Relaxed structures: Y2Pt3AuGa4

One point defect at a time was put into Y2Pt3AuGa4: Pt vacancy (4-fold site); Pt vacancy (5-fold site). The perfect cell has 30 atoms. Its lattice was held, and the atoms relaxed.

Y2Pt3AuGa4 (P-4m2), relaxed in r2SCAN (VASP):
{"group": "P-4m2", "cell": {"a": 4.216, "c": 10.508}, "sites": [["Au", "1b", 0.5, 0.5, 0], ["Ga", "1c", 0.5, 0.5, 0.5], ["Ga", "1d", 0, 0, 0.5], ["Ga", "2g", 0, 0.5, 0.1364], ["Pt", "1a", 0, 0, 0], ["Pt", "2g", 0, 0.5, 0.3669], ["Y", "2g", 0, 0.5, 0.7421]]}

Y2Pt3AuGa4 (P-4m2), relaxed in PBEsol (VASP):
{"group": "P-4m2", "cell": {"a": 4.173, "c": 10.53}, "sites": [["Au", "1b", 0.5, 0.5, 0], ["Ga", "1c", 0.5, 0.5, 0.5], ["Ga", "1d", 0, 0, 0.5], ["Ga", "2g", 0, 0.5, 0.1372], ["Pt", "1a", 0, 0, 0], ["Pt", "2g", 0, 0.5, 0.366], ["Y", "2g", 0, 0.5, 0.7422]]}

A neutral Pt vacancy (4-fold site) in Y2Pt3AuGa4 (P-4m2), 30-atom cell, relaxed in r2SCAN (VASP):
{"group": "C222", "cell": {"a": 5.963, "b": 17.888, "c": 10.508}, "sites": [["Au", "2b", 0, 0.5, 0], ["Au", "4g", 0, 0.1708, 0], ["Ga", "2c", 0, 0.5, 0.5], ["Ga", "2d", 0, 0, 0.5], ["Ga", "4h", 0, 0.1623, 0.5], ["Ga", "4h", 0, 0.3381, 0.5], ["Ga", "4k", 0.25, 0.25, 0.1416], ["Ga", "8l", 0.2357, 0.0814, 0.8737], ["Pt", "4g", 0, 0.3345, 0], ["Pt", "4k", 0.25, 0.25, 0.3745], ["Pt", "8l", 0.2476, 0.0807, 0.6412], ["Y", "4k", 0.25, 0.25, 0.7379], ["Y", "8l", 0.2399, 0.4152, 0.2534]]}

A neutral Pt vacancy (4-fold site) in Y2Pt3AuGa4 (P-4m2), 30-atom cell, relaxed in PBEsol (VASP):
{"group": "C222", "cell": {"a": 5.901, "b": 17.704, "c": 10.53}, "sites": [["Au", "2b", 0, 0.5, 0], ["Au", "4g", 0, 0.1739, 0], ["Ga", "2c", 0, 0.5, 0.5], ["Ga", "2d", 0, 0, 0.5], ["Ga", "4h", 0, 0.1615, 0.5], ["Ga", "4h", 0, 0.3388, 0.5], ["Ga", "4k", 0.25, 0.25, 0.1434], ["Ga", "8l", 0.223, 0.0789, 0.8766], ["Pt", "4g", 0, 0.3367, 0], ["Pt", "4k", 0.25, 0.25, 0.3747], ["Pt", "8l", 0.2478, 0.0802, 0.644], ["Y", "4k", 0.25, 0.25, 0.7384], ["Y", "8l", 0.2358, 0.415, 0.2527]]}

A neutral Pt vacancy (5-fold site) in Y2Pt3AuGa4 (P-4m2), 30-atom cell, relaxed in r2SCAN (VASP):
29
Lattice="4.2161 4.2161 0 -8.4323 4.2161 0 0 0 10.508" pbc="T T T"
Au -2.108 6.324 0.007
Ga -6.325 4.224 1.443
Ga -2.107 4.208 1.443
Ga 2.108 4.216 1.427
Y 0 2.108 2.648
Y -4.231 2.122 2.721
Y -4.202 6.31 2.721
Pt -6.345 4.234 3.887
Pt -2.087 4.198 3.887
Pt 2.108 4.216 3.878
Ga -0.003 0.177 5.336
Ga -1.926 2.107 5.339
Ga 1.926 2.109 5.339
Ga 0.003 4.039 5.336
Ga -4.216 4.216 5.294
Ga -2.108 6.324 5.301
Pt 0.096 6.234 6.601
Pt -4.312 6.415 6.601
Y -6.278 4.178 7.789
Y 2.108 4.216 7.835
Y -2.154 4.254 7.789
Ga 0 2.108 8.9
Ga -4.217 6.331 9.051
Ga 0.001 6.317 9.051
Pt 0.001 0.024 10.464
Au -2.075 2.112 10.465
Au 2.076 2.104 10.465
Pt -4.216 4.216 10.494
Pt -0.001 4.192 10.464

A neutral Pt vacancy (5-fold site) in Y2Pt3AuGa4 (P-4m2), 30-atom cell, relaxed in PBEsol (VASP):
29
Lattice="4.1729 4.1729 0 -8.3458 4.1729 0 0 0 10.53" pbc="T T T"
Pt -4.173 4.173 0.003
Au -2.086 6.259 0.016
Ga 2.086 4.173 1.426
Ga -6.267 4.186 1.456
Ga -2.078 4.16 1.456
Y -4.185 2.098 2.723
Y 0 2.086 2.663
Y -4.161 6.248 2.723
Pt -2.055 4.14 3.893
Pt -6.291 4.205 3.893
Pt 2.086 4.173 3.87
Ga -4.173 4.173 5.299
Ga -2.086 6.259 5.299
Ga -0.011 0.179 5.371
Ga -1.909 2.075 5.373
Ga 1.909 2.098 5.373
Ga 0.011 3.994 5.371
Pt 0.084 6.177 6.631
Pt -4.257 6.342 6.631
Y -6.208 4.124 7.806
Y -2.138 4.222 7.806
Y 2.086 4.173 7.856
Ga 0 2.086 8.843
Ga -4.176 6.262 9.071
Ga 0.003 6.257 9.071
Pt 0.001 0.032 10.472
Au -2.036 2.091 10.47
Au 2.036 2.082 10.47
Pt -0.001 4.141 10.472
